Relaxed structures: Cd3SSeTe

One point defect at a time was put into strained Cd3SSeTe: Te-on-S antisite; Se vacancy; Cd interstitial. The perfect cell has 24 atoms. Its lattice was held, and the atoms relaxed.

Cd3SSeTe (P3m1), under -1.5% of biaxial strain in the (0001) plane (on the ordered crystal's own axes), relaxed in PBEsol+D3(BJ) (SIESTA):
{"group": "P3m1", "cell": {"a": 4.27, "c": 10.503}, "sites": [["Cd", "1a", 0, 0, 0.3435], ["Cd", "1b", "1/3", "2/3", 0.0147], ["Cd", "1c", "2/3", "1/3", 0.6408], ["S", "1c", "2/3", "1/3", 0.4048], ["Se", "1a", 0, 0, 0.0949], ["Te", "1b", "1/3", "2/3", 0.7513]]}

A neutral Te-on-S antisite in Cd3SSeTe (P3m1), under -1.5% of biaxial strain in the (0001) plane (on the ordered crystal's own axes), 24-atom cell, relaxed in PBEsol (VASP):
{"group": "P3m1", "cell": {"a": 8.541, "c": 10.803}, "sites": [["Cd", "1a", 0, 0, 0.3279], ["Cd", "1b", "1/3", "2/3", 0.6582], ["Cd", "1c", "2/3", "1/3", 0.0003], ["Cd", "3d", 0.001, 0.5005, 0.3619], ["Cd", "3d", 0.168, 0.3361, 0.9852], ["Cd", "3d", 0.3517, 0.1759, 0.6672], ["S", "3d", 0.0014, 0.5007, 0.5926], ["Se", "1b", "1/3", "2/3", 0.8994], ["Se", "3d", 0.3379, 0.169, 0.9097], ["Te", "1a", 0, 0, 0.5827], ["Te", "1c", "2/3", "1/3", 0.2558], ["Te", "3d", 0.1721, 0.3442, 0.2419]]}

A neutral Te-on-S antisite in Cd3SSeTe (P3m1), under -1.5% of biaxial strain in the (0001) plane (on the ordered crystal's own axes), 24-atom cell, relaxed in PBEsol+D3(BJ) (SIESTA):
{"group": "P3m1", "cell": {"a": 8.541, "c": 10.503}, "sites": [["Cd", "1a", 0, 0, 0.3354], ["Cd", "1b", "1/3", "2/3", 0.6613], ["Cd", "1c", "2/3", "1/3", 0.0092], ["Cd", "3d", 0.0093, 0.5047, 0.3594], ["Cd", "3d", 0.1654, 0.3308, 0.9766], ["Cd", "3d", 0.3584, 0.1792, 0.6626], ["S", "3d", 0.0049, 0.5025, 0.5943], ["Se", "1b", "1/3", "2/3", 0.9058], ["Se", "3d", 0.3435, 0.1718, 0.9101], ["Te", "1a", 0, 0, 0.5939], ["Te", "1c", "2/3", "1/3", 0.2677], ["Te", "3d", 0.1694, 0.3389, 0.2393]]}

A neutral Se vacancy in Cd3SSeTe (P3m1), under -1.5% of biaxial strain in the (0001) plane (on the ordered crystal's own axes), 24-atom cell, relaxed in PBEsol (VASP):
23
Lattice="8.5408 0 0 -4.2704 -7.3966 0 0 0 -10.8027" pbc="T T T"
Cd 4.255 -0.201 -10.786
Cd -1.573 -3.505 -10.28
Cd 1.543 -3.505 -10.28
Se 4.255 -2.665 -9.85
Se -2.027 -6.134 -9.726
Se 1.997 -6.134 -9.726
Cd -0.015 -2.676 -7.634
Cd 4.255 -2.485 -7.22
Cd -2.188 -6.253 -7.043
Cd 2.158 -6.253 -7.043
S 2.026 -1.379 -6.485
S 6.485 -1.379 -6.485
S -0.015 -4.999 -6.378
S 4.255 -4.932 -6.269
Cd 2.11 -1.368 -3.94
Cd 6.401 -1.368 -3.94
Cd -0.015 -4.83 -3.845
Cd 4.255 -4.815 -3.715
Te 4.255 -0.021 -2.815
Te 8.526 -0.004 -2.748
Te -2.09 -3.678 -2.399
Te 2.06 -3.678 -2.399
Cd 4.255 -6.577 -0.11

A neutral Se vacancy in Cd3SSeTe (P3m1), under -1.5% of biaxial strain in the (0001) plane (on the ordered crystal's own axes), 24-atom cell, relaxed in PBEsol+D3(BJ) (SIESTA):
23
Lattice="8.5408 0 0 -4.2704 -7.3966 0 0 0 -10.5025" pbc="T T T"
Cd -1.513 -3.464 -9.93
Cd 1.483 -3.464 -9.93
Se 4.255 -2.741 -9.631
Se -1.965 -6.11 -9.473
Se 1.935 -6.11 -9.473
Cd -0.015 -2.648 -7.477
Cd 4.255 -2.478 -7.021
Cd -2.181 -6.239 -6.818
Cd 2.151 -6.239 -6.818
S 2.016 -1.381 -6.359
S 6.495 -1.381 -6.359
S -0.015 -4.962 -6.23
S 4.255 -4.927 -6.096
Cd 2.118 -1.417 -3.841
Cd 6.393 -1.417 -3.841
Cd -0.015 -4.751 -3.738
Cd 4.255 -4.929 -3.576
Te -0.015 -7.392 -2.829
Te -0.015 -0.108 -2.603
Te -2.121 -3.705 -2.284
Te 2.091 -3.705 -2.284
Cd 4.255 -6.397 -0.053
Cd 4.255 -0.271 -0.031

A neutral Cd interstitial in Cd3SSeTe (P3m1), under -1.5% of biaxial strain in the (0001) plane (on the ordered crystal's own axes), 24-atom cell, relaxed in PBEsol (VASP) (doubtful: the result may have an error that comes from the set-up or the analysis):
25
Lattice="8.5408 0 0 -4.2704 -7.3966 0 0 0 -10.8027" pbc="T T T"
Cd -2.049 -3.748 -10.609
Cd 2.221 -3.804 -10.529
Cd 0.038 -0.022 -10.529
Cd 4.405 -0.022 -10.529
Se -2.049 -6.199 -9.735
Se 0.073 -2.523 -9.735
Se 4.369 -2.522 -9.735
Se 2.222 -6.214 -9.33
Cd -2.05 -6.12 -7.095
Cd 0.005 -2.561 -7.095
Cd 4.436 -2.561 -7.095
S 2.22 -1.282 -6.843
Cd 2.222 -6.214 -6.737
S 0.048 -4.959 -6.218
S 4.394 -4.958 -6.217
S 6.491 -1.327 -6.217
Cd 2.22 -1.282 -4.42
Cd 0.087 -4.981 -3.717
Cd 4.354 -4.98 -3.716
Cd 6.49 -1.281 -3.716
Te 2.22 -3.496 -2.668
Te 0.301 -0.174 -2.667
Te 4.137 -0.174 -2.668
Te -2.049 -3.748 -2.553
Cd 2.219 -6.212 -1.542
